Relaxed structures: GaAl6NAs6

A uniaxial stress strained GaAl6NAs6 along [100]. Positive strain is tensile. Indices refer to the conventional cell of the ordered crystal (Cm). The atoms and the rest of the lattice relaxed, so that the only stress is the imposed one.

GaAl6NAs6 (Cm), -2.4% uniaxial strain along [100], relaxed in r2SCAN (VASP):
{"group": "Cm", "cell": {"a": 16.315, "b": 3.923, "c": 9.502, "beta": 110.33}, "sites": [["Al", "2a", 0.0482, 0.5, 0.728], ["Al", "2a", 0.1454, 0, 0.4375], ["Al", "2a", 0.2762, 0, 0.8485], ["Al", "2a", 0.3838, 0.5, 0.5987], ["Al", "2a", 0.4359, 0, 0.2746], ["Al", "2a", 0.4973, 0.5, 0.9513], ["As", "2a", 0.0722, 0.5, 0.4864], ["As", "2a", 0.1342, 0, 0.1752], ["As", "2a", 0.2012, 0.5, 0.8934], ["As", "2a", 0.2973, 0, 0.6084], ["As", "2a", 0.3661, 0.5, 0.3279], ["As", "2a", 0.4282, 0, 0.0127], ["Ga", "2a", 0.2164, 0.5, 0.1576], ["N", "2a", 0.4977, 0.5, 0.75]]}

GaAl6NAs6 (Cm), -2.4% uniaxial strain along [100], relaxed in PBEsol (VASP):
{"group": "Cm", "cell": {"a": 16.262, "b": 3.927, "c": 9.508, "beta": 110.16}, "sites": [["Al", "2a", 0.0464, 0.5, 0.7298], ["Al", "2a", 0.1451, 0, 0.4379], ["Al", "2a", 0.275, 0, 0.8471], ["Al", "2a", 0.3848, 0.5, 0.598], ["Al", "2a", 0.4374, 0, 0.2739], ["Al", "2a", 0.4975, 0.5, 0.9498], ["As", "2a", 0.0725, 0.5, 0.4892], ["As", "2a", 0.1334, 0, 0.1752], ["As", "2a", 0.2002, 0.5, 0.8947], ["As", "2a", 0.2979, 0, 0.6074], ["As", "2a", 0.3668, 0.5, 0.3274], ["As", "2a", 0.4279, 0, 0.0108], ["Ga", "2a", 0.2165, 0.5, 0.1593], ["N", "2a", 0.4985, 0.5, 0.7494]]}

GaAl6NAs6 (Cm), -1.2% uniaxial strain along [100], relaxed in r2SCAN (VASP):
{"group": "Cm", "cell": {"a": 16.516, "b": 3.906, "c": 9.501, "beta": 110.86}, "sites": [["Al", "2a", 0.0487, 0.5, 0.7277], ["Al", "2a", 0.1454, 0, 0.4373], ["Al", "2a", 0.2766, 0, 0.8487], ["Al", "2a", 0.3834, 0.5, 0.5991], ["Al", "2a", 0.4356, 0, 0.275], ["Al", "2a", 0.4973, 0.5, 0.9519], ["As", "2a", 0.0722, 0.5, 0.4858], ["As", "2a", 0.1346, 0, 0.1748], ["As", "2a", 0.2014, 0.5, 0.8929], ["As", "2a", 0.2969, 0, 0.6083], ["As", "2a", 0.3658, 0.5, 0.3281], ["As", "2a", 0.428, 0, 0.013], ["Ga", "2a", 0.2167, 0.5, 0.1573], ["N", "2a", 0.4975, 0.5, 0.7501]]}

GaAl6NAs6 (Cm), -1.2% uniaxial strain along [100], relaxed in PBEsol (VASP):
{"group": "Cm", "cell": {"a": 16.462, "b": 3.91, "c": 9.506, "beta": 110.69}, "sites": [["Al", "2a", 0.047, 0.5, 0.7293], ["Al", "2a", 0.1452, 0, 0.4377], ["Al", "2a", 0.2754, 0, 0.8473], ["Al", "2a", 0.3844, 0.5, 0.5986], ["Al", "2a", 0.437, 0, 0.2743], ["Al", "2a", 0.4974, 0.5, 0.9505], ["As", "2a", 0.0725, 0.5, 0.4886], ["As", "2a", 0.1339, 0, 0.1748], ["As", "2a", 0.2005, 0.5, 0.8941], ["As", "2a", 0.2975, 0, 0.6074], ["As", "2a", 0.3664, 0.5, 0.3277], ["As", "2a", 0.4277, 0, 0.0112], ["Ga", "2a", 0.2168, 0.5, 0.159], ["N", "2a", 0.4983, 0.5, 0.7495]]}

GaAl6NAs6 (Cm), +1.2% uniaxial strain along [100], relaxed in r2SCAN (VASP):
{"group": "Cm", "cell": {"a": 16.917, "b": 3.876, "c": 9.498, "beta": 111.86}, "sites": [["Al", "2a", 0.0495, 0.5, 0.7273], ["Al", "2a", 0.1454, 0, 0.4371], ["Al", "2a", 0.2773, 0, 0.8492], ["Al", "2a", 0.3828, 0.5, 0.5998], ["Al", "2a", 0.4351, 0, 0.2757], ["Al", "2a", 0.4972, 0.5, 0.953], ["As", "2a", 0.0721, 0.5, 0.4848], ["As", "2a", 0.1354, 0, 0.1741], ["As", "2a", 0.2018, 0.5, 0.8919], ["As", "2a", 0.2962, 0, 0.608], ["As", "2a", 0.3653, 0.5, 0.3284], ["As", "2a", 0.4278, 0, 0.0135], ["Ga", "2a", 0.217, 0.5, 0.1569], ["N", "2a", 0.4971, 0.5, 0.7502]]}

GaAl6NAs6 (Cm), +1.2% uniaxial strain along [100], relaxed in PBEsol (VASP):
{"group": "Cm", "cell": {"a": 16.862, "b": 3.878, "c": 9.502, "beta": 111.71}, "sites": [["Al", "2a", 0.0481, 0.5, 0.7287], ["Al", "2a", 0.1453, 0, 0.4374], ["Al", "2a", 0.2761, 0, 0.8478], ["Al", "2a", 0.3836, 0.5, 0.5996], ["Al", "2a", 0.4362, 0, 0.2751], ["Al", "2a", 0.4973, 0.5, 0.9517], ["As", "2a", 0.0725, 0.5, 0.4874], ["As", "2a", 0.1349, 0, 0.174], ["As", "2a", 0.2009, 0.5, 0.8929], ["As", "2a", 0.2967, 0, 0.6072], ["As", "2a", 0.3659, 0.5, 0.3282], ["As", "2a", 0.4275, 0, 0.0118], ["Ga", "2a", 0.2173, 0.5, 0.1585], ["N", "2a", 0.4978, 0.5, 0.7497]]}

GaAl6NAs6 (Cm), +2.4% uniaxial strain along [100], relaxed in r2SCAN (VASP):
{"group": "Cm", "cell": {"a": 17.118, "b": 3.861, "c": 9.497, "beta": 112.32}, "sites": [["Al", "2a", 0.0499, 0.5, 0.7271], ["Al", "2a", 0.1454, 0, 0.437], ["Al", "2a", 0.2776, 0, 0.8494], ["Al", "2a", 0.3825, 0.5, 0.6001], ["Al", "2a", 0.4349, 0, 0.276], ["Al", "2a", 0.4972, 0.5, 0.9536], ["As", "2a", 0.0721, 0.5, 0.4843], ["As", "2a", 0.1357, 0, 0.1738], ["As", "2a", 0.202, 0.5, 0.8914], ["As", "2a", 0.2959, 0, 0.6078], ["As", "2a", 0.3652, 0.5, 0.3285], ["As", "2a", 0.4277, 0, 0.0137], ["Ga", "2a", 0.2172, 0.5, 0.1569], ["N", "2a", 0.4969, 0.5, 0.7503]]}

GaAl6NAs6 (Cm), +2.4% uniaxial strain along [100], relaxed in PBEsol (VASP):
{"group": "Cm", "cell": {"a": 17.062, "b": 3.863, "c": 9.5, "beta": 112.19}, "sites": [["Al", "2a", 0.0485, 0.5, 0.7284], ["Al", "2a", 0.1453, 0, 0.4373], ["Al", "2a", 0.2764, 0, 0.8481], ["Al", "2a", 0.3833, 0.5, 0.6], ["Al", "2a", 0.4359, 0, 0.2754], ["Al", "2a", 0.4973, 0.5, 0.9524], ["As", "2a", 0.0725, 0.5, 0.4868], ["As", "2a", 0.1353, 0, 0.1737], ["As", "2a", 0.2011, 0.5, 0.8924], ["As", "2a", 0.2963, 0, 0.607], ["As", "2a", 0.3656, 0.5, 0.3284], ["As", "2a", 0.4274, 0, 0.012], ["Ga", "2a", 0.2175, 0.5, 0.1583], ["N", "2a", 0.4976, 0.5, 0.7498]]}

GaAl6NAs6 (Cm), +2.4% uniaxial strain along [100], other dimensions held, relaxed in r2SCAN (VASP):
{"group": "Cm", "cell": {"a": 17.118, "b": 3.891, "c": 9.53, "beta": 111.83}, "sites": [["Al", "2a", 0.0501, 0.5, 0.7269], ["Al", "2a", 0.1456, 0, 0.4372], ["Al", "2a", 0.2778, 0, 0.8498], ["Al", "2a", 0.3827, 0.5, 0.6006], ["Al", "2a", 0.4347, 0, 0.2762], ["Al", "2a", 0.4971, 0.5, 0.9535], ["As", "2a", 0.0718, 0.5, 0.4835], ["As", "2a", 0.1357, 0, 0.1737], ["As", "2a", 0.202, 0.5, 0.8914], ["As", "2a", 0.296, 0, 0.6081], ["As", "2a", 0.365, 0.5, 0.3284], ["As", "2a", 0.4277, 0, 0.0138], ["Ga", "2a", 0.2171, 0.5, 0.1567], ["N", "2a", 0.4966, 0.5, 0.7503]]}

GaAl6NAs6 (Cm), +2.4% uniaxial strain along [100], other dimensions held, relaxed in PBEsol (VASP):
{"group": "Cm", "cell": {"a": 17.062, "b": 3.894, "c": 9.534, "beta": 111.67}, "sites": [["Al", "2a", 0.0487, 0.5, 0.7282], ["Al", "2a", 0.1455, 0, 0.4375], ["Al", "2a", 0.2767, 0, 0.8486], ["Al", "2a", 0.3836, 0.5, 0.6006], ["Al", "2a", 0.4357, 0, 0.2757], ["Al", "2a", 0.4972, 0.5, 0.9523], ["As", "2a", 0.0722, 0.5, 0.4857], ["As", "2a", 0.1353, 0, 0.1736], ["As", "2a", 0.2012, 0.5, 0.8922], ["As", "2a", 0.2965, 0, 0.6074], ["As", "2a", 0.3654, 0.5, 0.3283], ["As", "2a", 0.4275, 0, 0.0121], ["Ga", "2a", 0.2173, 0.5, 0.158], ["N", "2a", 0.4973, 0.5, 0.7498]]}
